Trigonal YAu2AgGa2 from first principles

The starting structure is a calculated one from the Alexandria database (agm004743734).

Structure relaxed by r2SCAN in our DFT code. Relaxed separately: PBEsol (our DFT code).

Computing times, on virtual CPUs of a shared AMD EPYC server
Method | k-points | One run
r2SCAN (our DFT code) | 10×10×6 | 51 s on 1 CPU
PBEsol (our DFT code) | 10×10×6 | 34 s on 1 CPU
TM (VASP) | 10×10×6 | not given
r2SCAN+D3(BJ)+SOC (our DFT code) | 10×10×6 | 81 s on 2 CPUs
HSE06 (our DFT code) | 8×8×5 | 41 s on 6 CPUs
One run is the wall time to compute the 6-atom cell from scratch, at fixed geometry with those k-points, plus any analysis of its bands, orbitals and charges, which differs between methods.

The plasma energy is the unscreened one, from the bands' slopes on the Fermi surface, which was sampled on a fine grid of its own, and not on the k-mesh. It is not the plasmon's energy, which is shifted by transitions between bands. Among metals that have been measured, Drude fits to optical data mostly come within 10% of such values for simple and noble metals. They are up to about 40% lower for transition metals and their compounds, and lower still for strongly correlated ones. The mean over directions is a root mean square. Spin-orbit coupling can matter with Au: in tests on metals with 5d elements, it lowered the plasma energy by 5% typically and 17% at most. The resistivity is only the part that phonons cause in a perfect, ordered crystal, by the Boltzmann equation with harmonic phonons and no thermal expansion. In tests, half of 74 compounds measured 1.1 to 2 times r2SCAN's value, or 1.2 to 2.1 times PBEsol's, in part from their defects. A quarter measured more, carbides often several times as much, and a few about a third less than was computed. Spin-orbit coupling is left out, and can matter with Au: in tests with Ta, W, Re, Ir and Pt, leaving it out put the resistivity 4 to 36% low. The mean over directions is the inverse of the mean conductivity, and is near a polycrystal's value.

The crystal is trigonal (P-3m1). Its primitive cell in POSCAR format:
YAu2AgGa2
1.0
4.4575 0 0
-2.2288 3.8604 0
0 0 6.6345
Ga Y Ag Au
2 1 1 2
Direct
0.3333 0.6667 0.7106
0.6667 0.3333 0.2894
0 0 0
0 0 0.5
0.3333 0.6667 0.2691
0.6667 0.3333 0.7309

At 0 K, r2SCAN finds no imaginary vibration in a supercell of 192 atoms.

Method | Formation energy (eV/atom) | Volume per atom (Å³) | Resistivity from phonons at 300 K (mean over directions), in μΩ cm | Drude plasma energy (mean over directions), in eV
r2SCAN | −0.539 | 19.03 | 30.0 | 6.01
PBEsol | −0.540 | 18.43 | 30.1 | 5.90

It has no band gap in r2SCAN. It has none in HSE06 either.